Relaxed structures: Sn5Ge7Si4

Shear strain was applied to Sn5Ge7Si4 between [1-100] and [11-20]. The strain is the decrease of the right angle between them, in hundredths of a radian. Indices refer to the conventional cell of the ordered crystal (P3m1). Only the atoms relaxed in the strained cells.

Sn5Ge7Si4 (P3m1), +1.5% shear strain between [1-100] and [11-20], relaxed in PBEsol (GPAW):
16
Lattice="3.6012 2.0971 0 -3.5701 2.0433 0 0 0 27.443" pbc="T T T"
Ge -3.565 2.042 1.808
Si -1.172 2.077 2.492
Ge -1.183 2.07 4.924
Ge 0.027 4.135 5.687
Si 0.028 4.132 8.097
Si 1.207 2.061 8.74
Sn 1.212 2.066 11.351
Ge 0.001 0.001 12.339
Ge 0.033 4.132 14.776
Sn -1.177 2.067 15.757
Ge -1.179 2.078 18.414
Ge 0.003 0.003 19.177
Si 0.005 0.007 21.582
Sn 1.216 2.072 22.489
Sn 1.204 2.066 25.297
Sn -0.014 0.017 26.615

Sn5Ge7Si4 (P3m1), +3% shear strain between [1-100] and [11-20], relaxed in PBEsol (GPAW):
16
Lattice="3.6167 2.1239 0 -3.5546 2.0164 0 0 0 27.443" pbc="T T T"
Ge 0.065 4.137 1.808
Si -1.16 2.074 2.493
Ge -1.169 2.07 4.925
Ge 0.058 4.134 5.687
Si 0.057 4.124 8.098
Si 1.222 2.055 8.742
Sn 1.231 2.067 11.353
Ge 0.004 0.007 12.34
Ge 0.066 4.127 14.776
Sn -1.161 2.067 15.758
Ge -1.164 2.085 18.414
Ge 0.004 0.007 19.174
Si 0.004 0.01 21.58
Sn 1.232 2.072 22.486
Sn 1.221 2.064 25.294
Sn -0.014 0.022 26.616

Sn5Ge7Si4 (P3m1), +4.5% shear strain between [1-100] and [11-20], relaxed in PBEsol (GPAW):
16
Lattice="3.6322 2.1508 0 -3.539 1.9895 0 0 0 27.443" pbc="T T T"
Ge 0.091 4.136 1.806
Si -1.156 2.075 2.492
Ge -1.152 2.068 4.925
Ge 0.094 4.13 5.687
Si 0.091 4.116 8.097
Si 1.243 2.047 8.741
Sn 1.252 2.065 11.352
Ge 0.011 0.02 12.344
Ge 0.096 4.109 14.777
Sn -1.145 2.062 15.763
Ge -1.15 2.098 18.418
Ge 0.004 0.016 19.172
Si 0 0.018 21.578
Sn 1.243 2.075 22.483
Sn 1.237 2.06 25.294
Sn -0.013 0.027 26.615
